Relaxed structures: Ti8C5

The amount of P in Ti8C5 was varied, by putting it in place of one C atom (site 3 of 3) in cells of 52 and 13 atoms. In each cell the atoms and the lattice relaxed.

P substituting for C (site 3 of 3) in Ti8C5 (R-3m), 5% P, relaxed in PBE (GPAW):
{"group": "R-3m", "cell": {"a": 12.323, "c": 15.099}, "sites": [["C", "3b", 0, 0, 0.5], ["C", "9d", 0, 0.5, 0.5], ["C", "9e", 0, 0.5, 0], ["C", "18g", 0, 0.2496, 0.5], ["C", "18h", 0.0835, 0.167, 0.1699], ["P", "3a", 0, 0, 0], ["Ti", "6c", 0, 0, 0.2461], ["Ti", "18h", 0.0012, 0.5006, 0.7574], ["Ti", "18h", 0.0851, 0.1702, 0.9041], ["Ti", "18h", 0.0856, 0.1713, 0.4217], ["Ti", "36i", 0.0057, 0.254, 0.2466]]}

P substituting for C (site 3 of 3) in Ti8C5 (R-3m), 20% P, relaxed in PBE (GPAW):
{"group": "R-3m", "cell": {"a": 6.224, "c": 15.92}, "sites": [["C", "3b", 0, 0, 0.5], ["C", "9d", 0, 0.5, 0.5], ["P", "3a", 0, 0, 0], ["Ti", "6c", 0, 0, 0.2402], ["Ti", "18h", 0.0028, 0.5014, 0.2375]]}
